Relaxed structures: Cs4HF3

In Cs4HF3, one F atom in 12 was replaced by O or Cl. All runs used one cell of 32 atoms, in which the atoms and the lattice relaxed.

Cs4HF3 (Pm-3m), relaxed in vdW-DF3-opt1 (Quantum ESPRESSO):
{"group": "Pm-3m", "cell": {"a": 5.965}, "sites": [["Cs", "1a", 0, 0, 0], ["Cs", "3c", 0, 0.5, 0.5], ["F", "3d", 0, 0, 0.5], ["H", "1b", 0.5, 0.5, 0.5]]}

Cs4HF3 (Pm-3m), relaxed in r2SCAN+D4 (our DFT code):
{"group": "Pm-3m", "cell": {"a": 6.046}, "sites": [["Cs", "1a", 0, 0, 0], ["Cs", "3c", 0, 0.5, 0.5], ["F", "3d", 0, 0, 0.5], ["H", "1b", 0.5, 0.5, 0.5]]}

O substituting for F in Cs4HF3 (Pm-3m), 1 in 12, spin-polarized, relaxed in r2SCAN (our DFT code):
{"group": "I4/mmm", "cell": {"a": 12.187, "c": 12.084}, "sites": [["Cs", "4d", 0, 0.5, 0.25], ["Cs", "4e", 0, 0, 0.2554], ["Cs", "8f", 0.25, 0.25, 0.25], ["Cs", "8i", 0, 0.2482, 0], ["Cs", "8j", 0, 0.2566, 0.5], ["F", "2a", 0, 0, 0], ["F", "4c", 0, 0.5, 0], ["F", "16n", 0, 0.2497, 0.2494], ["H", "8h", 0.2494, 0.2494, 0], ["O", "2b", 0, 0, 0.5]]}

O substituting for F in Cs4HF3 (Pm-3m), 1 in 12, spin-polarized, relaxed in PBEsol (our DFT code):
{"group": "I4/mmm", "cell": {"a": 11.997, "c": 11.922}, "sites": [["Cs", "4d", 0, 0.5, 0.25], ["Cs", "4e", 0, 0, 0.2626], ["Cs", "8f", 0.25, 0.25, 0.25], ["Cs", "8i", 0, 0.2481, 0], ["Cs", "8j", 0, 0.2493, 0.5], ["F", "2a", 0, 0, 0], ["F", "4c", 0, 0.5, 0], ["F", "16n", 0, 0.2511, 0.2486], ["H", "8h", 0.2487, 0.2487, 0], ["O", "2b", 0, 0, 0.5]]}

O substituting for F in Cs4HF3 (Pm-3m), 1 in 12, spin-polarized, relaxed in r2SCAN+D4 (our DFT code):
{"group": "I4/mmm", "cell": {"a": 12.147, "c": 12.043}, "sites": [["Cs", "4d", 0, 0.5, 0.25], ["Cs", "4e", 0, 0, 0.2557], ["Cs", "8f", 0.25, 0.25, 0.25], ["Cs", "8i", 0, 0.2481, 0], ["Cs", "8j", 0, 0.2567, 0.5], ["F", "2a", 0, 0, 0], ["F", "4c", 0, 0.5, 0], ["F", "16n", 0, 0.2497, 0.2495], ["H", "8h", 0.2494, 0.2494, 0], ["O", "2b", 0, 0, 0.5]]}

Cl substituting for F in Cs4HF3 (Pm-3m), 1 in 12, relaxed in r2SCAN (our DFT code):
{"group": "I4/mmm", "cell": {"a": 12.299, "c": 12.308}, "sites": [["Cl", "2b", 0, 0, 0.5], ["Cs", "4d", 0, 0.5, 0.25], ["Cs", "4e", 0, 0, 0.2327], ["Cs", "8f", 0.25, 0.25, 0.25], ["Cs", "8i", 0, 0.2504, 0], ["Cs", "8j", 0, 0.2681, 0.5], ["F", "2a", 0, 0, 0], ["F", "4c", 0, 0.5, 0], ["F", "16n", 0, 0.2533, 0.2462], ["H", "8h", 0.2485, 0.2485, 0]]}

Cl substituting for F in Cs4HF3 (Pm-3m), 1 in 12, relaxed in PBEsol (our DFT code):
{"group": "I4/mmm", "cell": {"a": 12.158, "c": 12.168}, "sites": [["Cl", "2b", 0, 0, 0.5], ["Cs", "4d", 0, 0.5, 0.25], ["Cs", "4e", 0, 0, 0.2333], ["Cs", "8f", 0.25, 0.25, 0.25], ["Cs", "8i", 0, 0.2504, 0], ["Cs", "8j", 0, 0.2675, 0.5], ["F", "2a", 0, 0, 0], ["F", "4c", 0, 0.5, 0], ["F", "16n", 0, 0.2533, 0.2461], ["H", "8h", 0.2486, 0.2486, 0]]}

Cl substituting for F in Cs4HF3 (Pm-3m), 1 in 12, relaxed in vdW-DF3-opt1 (Quantum ESPRESSO):
{"group": "I4/mmm", "cell": {"a": 12.088, "c": 12.097}, "sites": [["Cl", "2b", 0, 0, 0.5], ["Cs", "4d", 0, 0.5, 0.25], ["Cs", "4e", 0, 0, 0.2331], ["Cs", "8f", 0.25, 0.25, 0.25], ["Cs", "8i", 0, 0.2503, 0], ["Cs", "8j", 0, 0.2675, 0.5], ["F", "2a", 0, 0, 0], ["F", "4c", 0, 0.5, 0], ["F", "16n", 0, 0.2529, 0.2466], ["H", "8h", 0.2487, 0.2487, 0]]}

Cl substituting for F in Cs4HF3 (Pm-3m), 1 in 12, relaxed in r2SCAN+D4 (our DFT code):
{"group": "I4/mmm", "cell": {"a": 12.257, "c": 12.266}, "sites": [["Cl", "2b", 0, 0, 0.5], ["Cs", "4d", 0, 0.5, 0.25], ["Cs", "4e", 0, 0, 0.2327], ["Cs", "8f", 0.25, 0.25, 0.25], ["Cs", "8i", 0, 0.2503, 0], ["Cs", "8j", 0, 0.268, 0.5], ["F", "2a", 0, 0, 0], ["F", "4c", 0, 0.5, 0], ["F", "16n", 0, 0.2531, 0.2464], ["H", "8h", 0.2486, 0.2486, 0]]}
